Computed properties of TiSn3Te4S4 (P2/m)

This crystal was built from TiSn3S8 (P2/m; itself made from SnS2 by substitution) by replacing 50% of the S by Te in an ordered pattern.

Method
rVV10: plane-wave DFT (our DFT code), gave the structure
r2SCAN+rVV10: meta-GGA DFT (our DFT code), relaxed for itself

Computing times, on virtual CPUs of a shared Intel Xeon server
Method | k-points | One run
rVV10 (our DFT code) | 5×8×2 | 3.2 min on 1 CPU
r2SCAN+rVV10 (our DFT code) | 5×8×2 | 83 s on 2 CPUs
HSE06 (our DFT code) | 3×5×1 | 2 min on 2 CPUs
HSE12 (our DFT code) | 3×5×1 | 2.4 min on 2 CPUs
One run is the wall time to compute the 12-atom cell from scratch, at fixed geometry with those k-points, plus any analysis of its bands, orbitals and charges, which differs between methods.

rVV10: This metal's shear constants change too much with the k-mesh or smearing to give. The formation energy's elemental references include the S8 molecule. The density of states is a broadened average over interpolated bands, and can be 20% or more from the value at the Fermi level itself. The geometry comes from the rVV10 functional, which tends to make lattice constants too large, by up to about 3%.

Structure
The crystal is monoclinic (P2/m). Its primitive cell in JSON:
{"lattice_angstrom": [[6.3557, 0.0, 0.1044], [0.0, 3.7083, 0.0], [0.2285, 0.0, 14.08]], "species": ["S", "S", "S", "S", "Te", "Te", "Te", "Te", "Ti", "Sn", "Sn", "Sn"], "fractional": [[0.8076, 0.0, 0.581], [0.1924, 0.0, 0.419], [0.7679, 0.0, 0.0862], [0.2321, 0.0, 0.9138], [0.3122, 0.5, 0.6422], [0.6878, 0.5, 0.3578], [0.2986, 0.5, 0.1595], [0.7014, 0.5, 0.8405], [0.0, 0.5, 0.5], [0.0225, 0.0, 0.7487], [0.9775, 0.0, 0.2513], [0.0, 0.5, 0.0]]}

Properties
Formation energy (eV/atom): rVV10 gives −0.432, r2SCAN+rVV10 gives −0.523
Volume per atom (Å³): rVV10 gives 27.65, r2SCAN+rVV10 gives 27.26
Bulk modulus (GPa): rVV10 gives 31, r2SCAN+rVV10 gives 29
Density of states within 0.4 eV of E_F (states/eV per atom): rVV10 gives 0.44, r2SCAN+rVV10 gives 0.26

It has no band gap in rVV10, and the states at the Fermi level are mainly Te p and S p. Local-orbital LDA in the program SIESTA disagrees on the volume per atom, giving 24.77 Å³.

Stability
At 0 K, rVV10 finds no imaginary vibration at the zone centre, though r2SCAN+rVV10 finds it unstable, with imaginary vibration at the zone centre (down to 42i cm⁻¹).